Trigonal ReWMoO9 from first principles

ReWMoO9 was derived from W2MoO9 (P-3m1; itself made from WO3 by substitution) by replacing 50% of the W by Re in an ordered pattern.

How was it computed?
PBEsol: plane-wave DFT (VASP), gave the structure
PET-MAD-S 1.6: machine-learned potential, relaxed for itself

Computing times, on virtual CPUs of a shared server
Method | k-points | One run
PBEsol (VASP) | 7×7×5 | 3.3 min on 1 CPU
r2SCAN+rVV10 (VASP) | 7×7×5 | 2 min on 16 CPUs
PET-MAD-S 1.6 | n/a | under 1 s on 1 CPU
One run is the wall time to compute the 12-atom cell from scratch, at fixed geometry with those k-points, plus any analysis of its bands, orbitals and charges, which differs between methods.

The density of states is a broadened average over interpolated bands, and can be 20% or more from the value at the Fermi level itself.

Where are the atoms?
data_ReWMoO9
_symmetry_space_group_name_H-M 'P3m1'
_symmetry_Int_Tables_number 156
_cell_length_a 5.358
_cell_length_b 5.358
_cell_length_c 6.558
_cell_angle_alpha 90
_cell_angle_beta 90
_cell_angle_gamma 120
loop_
_atom_site_label
_atom_site_fract_x
_atom_site_fract_y
_atom_site_fract_z
O1 0.5013 0.0025 0.9981
O2 0.1663 0.3326 0.3342
O3 0.3357 0.1679 0.6686
Mo1 0 0 0.4981
Re1 0.6667 0.3333 0.8313
W1 0.3333 0.6667 0.1677

What is known of its stability?
At 0 K, PET-MAD-S 1.6 finds it unstable, with imaginary vibration in a supercell of 48 atoms (down to 81i cm⁻¹).

What does the calculation predict?
Property | PBEsol | PET-MAD-S 1.6
Formation energy (eV/atom) | −1.946 | n/a
Volume per atom (Å³) | 13.59 | 13.46
Bulk modulus (GPa) | n/a | 222
Density of states within 0.4 eV of E_F (states/eV per atom) | 0.14 | n/a

It has no band gap in PBEsol, and the states at the Fermi level are mainly Re d, Mo d and O p.